Relaxed structures: CoCu

The Co and Cu atoms of CoCu were arranged in different patterns on the sites that they share. All patterns used one cell of 6 atoms, and the atoms and the lattice relaxed.

CoCu (Cm), spin-polarized, relaxed in PBE (VASP):
{"group": "Cm", "cell": {"a": 11.081, "b": 2.52, "c": 5.056, "beta": 103.17}, "sites": [["Co", "2a", 0.0107, 0, 0.0059], ["Co", "2a", 0.162, 0.5, 0.832], ["Co", "2a", 0.1629, 0.5, 0.3308], ["Cu", "2a", 0.332, 0, 0.1621], ["Cu", "2a", 0.3335, 0, 0.6707], ["Cu", "2a", 0.4989, 0.5, 0.4986]]}

CoCu (C2/m), C2/m order, spin-polarized, relaxed in PBE (VASP):
{"group": "C2/m", "cell": {"a": 10.944, "b": 2.514, "c": 5.112, "beta": 102.91}, "sites": [["Co", "2d", 0, 0.5, 0.5], ["Co", "4i", 0.1668, 0, 0.3527], ["Cu", "2b", 0, 0.5, 0], ["Cu", "4i", 0.1674, 0, 0.8382]]}

CoCu (C2/m), R-3m order, spin-polarized, relaxed in PBE (VASP):
{"group": "C2/m", "cell": {"a": 4.324, "b": 2.501, "c": 4.476, "beta": 108.82}, "sites": [["Co", "2c", 0, 0, 0.5], ["Cu", "2b", 0, 0.5, 0]]}
